Crystal record: Zr6CSb (R-3)

This crystal was built from Ti6CSb (R-3) by replacing Ti by Zr.

How was it computed?
We optimised the atoms and lattice with plane-wave r2SCAN in our DFT code, keeping the symmetry. For comparison we relaxed it with the hybrid HSE06 (our DFT code).

Computing times, on virtual CPUs of a shared AMD EPYC server
Method | k-points | One run
r2SCAN (our DFT code) | 7×7×7 | 46 s on 1 CPU
r2SCAN+rVV10 (VASP) | 7×7×7 | not given
TM (VASP) | 7×7×7 | not given
HSE06 (our DFT code) | 6×6×6 | 39 s on 6 CPUs
HISS+SOC (our DFT code) | 6×6×6 | 2.7 min on 16 CPUs
One run is the wall time to compute the 8-atom cell from scratch, at fixed geometry with those k-points, plus any analysis of its bands, orbitals and charges, which differs between methods.

The formation energy's elemental references include diamond-cubic C. The resistivity is only the part that phonons cause in a perfect, ordered crystal, by the Boltzmann equation with harmonic phonons and no thermal expansion. In tests, half of 74 compounds measured 1.1 to 2 times r2SCAN's value, or 1.2 to 2.1 times PBEsol's, in part from their defects. A quarter measured more, carbides often several times as much, and a few about a third less than was computed. With a mean free path under about 3 nm a real metal's resistivity begins to saturate. That is left out, and may be why PBEsol puts titanium's and vanadium's about 25% high. Vanadium's is 60% high in r2SCAN, which makes its coupling too strong. The mean over directions is the inverse of the mean conductivity, and is near a polycrystal's value. HSE06 tends to make a metal's bands too wide and its moments too large, so a GGA is often nearer to measurement.

Where are the atoms?
The crystal is trigonal (R-3). Its primitive cell in POSCAR format:
Zr6CSb
1.0
4.3581 2.5161 2.5533
-4.3581 2.5161 2.5533
0 -5.0322 2.5533
C Zr Sb
1 6 1
Direct
0 0 0
0.1003 0.6867 0.753
0.8997 0.3133 0.247
0.6867 0.753 0.1003
0.3133 0.247 0.8997
0.753 0.1003 0.6867
0.247 0.8997 0.3133
0.5 0.5 0.5

What is known of its stability?
At 0 K, r2SCAN finds no imaginary vibration in a supercell of 64 atoms.

What does the calculation predict?
Method | Formation energy (eV/atom) | Volume per atom (Å³) | Resistivity from phonons at 300 K (mean over directions), in μΩ cm | Bulk modulus (GPa)
r2SCAN | −0.494 | 21.00 | 63.3 | n/a
HSE06 | −0.505 | 20.86 | n/a | 117

It has no band gap in r2SCAN, and the states at the Fermi level are mainly Zr d. It has none in HSE06 or HISS+SOC either. PBEsol in our DFT code disagrees on the resistivity from phonons at 300 K (mean over directions), giving 98.8 μΩ cm.